Relaxed structures: HgZn3Se4

One point defect at a time was put into HgZn3Se4: Zn vacancy (site 2 of 3); Se vacancy (site 2 of 4); Se vacancy (site 3 of 4). The perfect cell has 32 atoms. Its lattice was held, and the atoms relaxed.

A neutral Zn vacancy (site 2 of 3) in HgZn3Se4 (P3m1), 32-atom cell, relaxed in r2SCAN:
{"group": "P3m1", "cell": {"a": 8.15, "c": 13.527}, "sites": [["Hg", "1c", "2/3", "1/3", 0.7392], ["Hg", "3d", 0.1669, 0.3338, 0.7333], ["Se", "1a", 0, 0, 0.3174], ["Se", "1a", 0, 0, 0.8289], ["Se", "1c", "2/3", "1/3", 0.0706], ["Se", "1c", "2/3", "1/3", 0.5472], ["Se", "3d", 0.002, 0.501, 0.3099], ["Se", "3d", 0.0021, 0.501, 0.8293], ["Se", "3d", 0.1624, 0.3248, 0.5458], ["Se", "3d", 0.1667, 0.3333, 0.0687], ["Zn", "1a", 0, 0, 0.0121], ["Zn", "1c", "2/3", "1/3", 0.2558], ["Zn", "3d", 0.0097, 0.5048, 0.4932], ["Zn", "3d", 0.1606, 0.3212, 0.2534], ["Zn", "3d", 0.5003, 0.0006, 0.0123]]}

A neutral Zn vacancy (site 2 of 3) in HgZn3Se4 (P3m1), 32-atom cell, relaxed in PBEsol:
{"group": "P3m1", "cell": {"a": 8.1, "c": 13.436}, "sites": [["Hg", "1c", "2/3", "1/3", 0.7394], ["Hg", "3d", 0.167, 0.3339, 0.7331], ["Se", "1a", 0, 0, 0.3214], ["Se", "1a", 0, 0, 0.828], ["Se", "1c", "2/3", "1/3", 0.0704], ["Se", "1c", "2/3", "1/3", 0.5471], ["Se", "3d", 0.0023, 0.5012, 0.3101], ["Se", "3d", 0.0024, 0.5012, 0.8284], ["Se", "3d", 0.1601, 0.3201, 0.5449], ["Se", "3d", 0.1665, 0.333, 0.0688], ["Zn", "1a", 0, 0, 0.0112], ["Zn", "1c", "2/3", "1/3", 0.2561], ["Zn", "3d", 0.011, 0.5055, 0.4941], ["Zn", "3d", 0.16, 0.32, 0.2537], ["Zn", "3d", 0.5002, 0.0005, 0.0119]]}

A neutral Se vacancy (site 2 of 4) in HgZn3Se4 (P3m1), 32-atom cell, relaxed in r2SCAN:
{"group": "P3m1", "cell": {"a": 8.15, "c": 13.527}, "sites": [["Hg", "1c", "2/3", "1/3", 0.5933], ["Hg", "3d", 0.1843, 0.3687, 0.7903], ["Se", "1a", 0, 0, 0.3085], ["Se", "1a", 0, 0, 0.8297], ["Se", "1c", "2/3", "1/3", 0.0749], ["Se", "3d", 0.0014, 0.5007, 0.3128], ["Se", "3d", 0.1638, 0.3277, 0.5626], ["Se", "3d", 0.1683, 0.3365, 0.067], ["Se", "3d", 0.5288, 0.0577, 0.823], ["Zn", "1a", 0, 0, 0.0078], ["Zn", "1a", 0, 0, 0.4902], ["Zn", "1c", "2/3", "1/3", 0.2547], ["Zn", "3d", 0.0565, 0.5282, 0.4897], ["Zn", "3d", 0.1663, 0.3325, 0.2477], ["Zn", "3d", 0.5031, 0.0061, 0.0041]]}

A neutral Se vacancy (site 2 of 4) in HgZn3Se4 (P3m1), 32-atom cell, relaxed in PBEsol:
{"group": "P3m1", "cell": {"a": 8.1, "c": 13.436}, "sites": [["Hg", "1c", "2/3", "1/3", 0.5982], ["Hg", "3d", 0.1835, 0.3671, 0.787], ["Se", "1a", 0, 0, 0.3088], ["Se", "1a", 0, 0, 0.8296], ["Se", "1c", "2/3", "1/3", 0.074], ["Se", "3d", 0.0014, 0.5007, 0.3136], ["Se", "3d", 0.1633, 0.3266, 0.5651], ["Se", "3d", 0.1685, 0.337, 0.0665], ["Se", "3d", 0.5301, 0.0601, 0.821], ["Zn", "1a", 0, 0, 0.0085], ["Zn", "1a", 0, 0, 0.4908], ["Zn", "1c", "2/3", "1/3", 0.2547], ["Zn", "3d", 0.0541, 0.5271, 0.4915], ["Zn", "3d", 0.1666, 0.3332, 0.248], ["Zn", "3d", 0.503, 0.006, 0.0028]]}

A neutral Se vacancy (site 3 of 4) in HgZn3Se4 (P3m1), 32-atom cell, relaxed in r2SCAN:
{"group": "P3m1", "cell": {"a": 8.15, "c": 13.527}, "sites": [["Hg", "1c", "2/3", "1/3", 0.757], ["Hg", "3d", 0.1624, 0.3248, 0.7344], ["Se", "1a", 0, 0, 0.8329], ["Se", "1c", "2/3", "1/3", 0.0675], ["Se", "1c", "2/3", "1/3", 0.5575], ["Se", "3d", 0.0115, 0.5057, 0.83], ["Se", "3d", 0.1591, 0.3183, 0.5406], ["Se", "3d", 0.1655, 0.331, 0.0758], ["Se", "3d", 0.5028, 0.0056, 0.3151], ["Zn", "1a", 0, 0, 0.0129], ["Zn", "1a", 0, 0, 0.4223], ["Zn", "1c", "2/3", "1/3", 0.2478], ["Zn", "3d", 0.0023, 0.5012, 0.0108], ["Zn", "3d", 0.0025, 0.5013, 0.5007], ["Zn", "3d", 0.1722, 0.3444, 0.2569]]}

A neutral Se vacancy (site 3 of 4) in HgZn3Se4 (P3m1), 32-atom cell, relaxed in PBEsol:
{"group": "P3m1", "cell": {"a": 8.1, "c": 13.436}, "sites": [["Hg", "1c", "2/3", "1/3", 0.7583], ["Hg", "3d", 0.1621, 0.3241, 0.7341], ["Se", "1a", 0, 0, 0.8321], ["Se", "1c", "2/3", "1/3", 0.0665], ["Se", "1c", "2/3", "1/3", 0.5588], ["Se", "3d", 0.0127, 0.5063, 0.829], ["Se", "3d", 0.1584, 0.3168, 0.54], ["Se", "3d", 0.1654, 0.3309, 0.0759], ["Se", "3d", 0.5031, 0.0061, 0.3151], ["Zn", "1a", 0, 0, 0.013], ["Zn", "1a", 0, 0, 0.4243], ["Zn", "1c", "2/3", "1/3", 0.2474], ["Zn", "3d", 0.0014, 0.5007, 0.5005], ["Zn", "3d", 0.003, 0.5015, 0.0108], ["Zn", "3d", 0.1704, 0.3408, 0.2581]]}
